Magnetic moments of Er2Co12P7 (P-6)

The starting structure is Materials Project mp-7788.

Method
VASP relaxed the atoms and the lattice in PBE, with PBE PAW potentials (P, Co, Er_3), a 520 eV cutoff, Gaussian smearing of 0.1 eV and 4×4×8 k-points along the computed cell's own vectors. The spins are collinear and spin–orbit coupling is left out, so no moment has an orbital part. An atom's moment is the part within a sphere round it, so the atoms' moments needn't add up to the cell's. In a test, such moments on V to Ni lay typically 0.2 to 0.4 μB from measured ordered moments.

Computing times, on virtual CPUs of a shared Intel Xeon server
Method | k-points | Work | Runs | Total CPU time
PBE (VASP) | 4×4×8 | 1 cell of 21 atoms, relaxed | 4 | 13 h
A total includes any relaxation, mostly from another method's geometry, and further runs for band edges, spin states, other properties or references, whose cells and meshes can differ.

The 4f electrons of Er are frozen in the core, as in Er³⁺, so no computed moment includes theirs. By Hund's rules the free ion has 9 μB, from spin and orbit together, and a crystal's field can lower that. The PBE formation energy is against the pure elements, each relaxed by the same method, and has no fitted corrections. In a test on known compounds, such values lay typically 0.05 eV per atom from measured enthalpies, and over 0.18 in one case of ten. It doesn't show whether the crystal is stable against other compounds.

Structure
The crystal is hexagonal (P-6). Its 21-atom cell in extended XYZ format, in Å:
21
Lattice="8.9862 0 0 -4.4931 7.7822 0 0 0 3.5695" pbc="T T T"
P 0 5.188 0
P 6.669 2.921 1.785
P -3.147 6.072 0
P 0.808 2.021 0
P 2.339 7.472 0
P 3.121 4.315 1.785
P 3.688 0.546 1.785
Co 1.761 3.99 0
Co 5.974 0.796 1.785
Co -1.918 4.262 0
Co 5.31 4.776 1.785
Co 1.653 5.99 1.785
Co -0.132 3.356 1.785
Co -1.52 6.219 1.785
Co 2.27 0.321 0
Co 7.573 1.805 0
Co 3.636 5.656 0
Co 2.195 2.21 1.785
Co 0.157 7.312 0
Er 0 0 1.785
Er 4.493 2.594 0

Spin moments in μB, without the 4f electrons of Er, in the same order of atoms:
PBE: −0.02 0.00 0.00 0.00 0.00 0.00 0.00 0.33 0.24 0.33 0.24 0.76 0.76 0.76 0.37 0.37 0.37 0.24 0.33 0.00 −0.01

Results
Property | Method and value
Net spin moment of the 21-atom cell, without the 4f electrons of Er | PBE gives 4.92 μB
Formation energy | PBE gives −0.820 eV/atom
Volume | PBE gives 11.89 Å³ per atom

In PBE the state given has parallel spins, and no gap or one of under 0.1 eV. Its spins started with sizes of 2.5 μB on Co. The crystal was first relaxed from a start with parallel spins, and two other patterns of signs were then tried at that geometry. Both ended with much the same moments as the first. An order that wasn't tried may lie lower. The relaxation kept the symmetry of the atoms and their starting spins. Any distortions of under 0.02 Å were then averaged out.